Relaxed structures: Ta

The amount of Mn in Ta was varied, by putting it in place of one Ta atom in cells of 32, 16 and 8 atoms. In each cell the atoms and the lattice relaxed.

Mn substituting for Ta in Ta (Im-3m), 3.12% Mn, relaxed in PBE (Quantum ESPRESSO):
{"group": "Fm-3m", "cell": {"a": 13.212}, "sites": [["Mn", "4a", 0, 0, 0], ["Ta", "4b", 0, 0, 0.5], ["Ta", "8c", 0.25, 0.25, 0.25], ["Ta", "24d", 0, 0.25, 0.25], ["Ta", "24e", 0, 0, 0.2528], ["Ta", "32f", 0.1209, 0.1209, 0.1209], ["Ta", "32f", 0.126, 0.126, 0.374]]}

Mn substituting for Ta in Ta (Im-3m), 6.25% Mn, relaxed in PBE (Quantum ESPRESSO):
{"group": "Pm-3m", "cell": {"a": 6.578}, "sites": [["Mn", "1a", 0, 0, 0], ["Ta", "1b", 0.5, 0.5, 0.5], ["Ta", "3c", 0, 0.5, 0.5], ["Ta", "3d", 0, 0, 0.5], ["Ta", "8g", 0.244, 0.244, 0.244]]}

Mn substituting for Ta in Ta (Im-3m), 12.5% Mn, relaxed in PBE (Quantum ESPRESSO):
{"group": "Im-3m", "cell": {"a": 6.52}, "sites": [["Mn", "2a", 0, 0, 0], ["Ta", "6b", 0, 0, 0.5], ["Ta", "8c", 0.25, 0.25, 0.25]]}

Mn substituting for Ta in Ta (Im-3m), 12.5% Mn, relaxed in LDA (GPAW):
{"group": "Im-3m", "cell": {"a": 6.389}, "sites": [["Mn", "2a", 0, 0, 0], ["Ta", "6b", 0, 0, 0.5], ["Ta", "8c", 0.25, 0.25, 0.25]]}

Mn substituting for Ta in Ta (Im-3m), 12.5% Mn, relaxed in r2SCAN (VASP):
{"group": "Im-3m", "cell": {"a": 6.501}, "sites": [["Mn", "2a", 0, 0, 0], ["Ta", "6b", 0, 0, 0.5], ["Ta", "8c", 0.25, 0.25, 0.25]]}
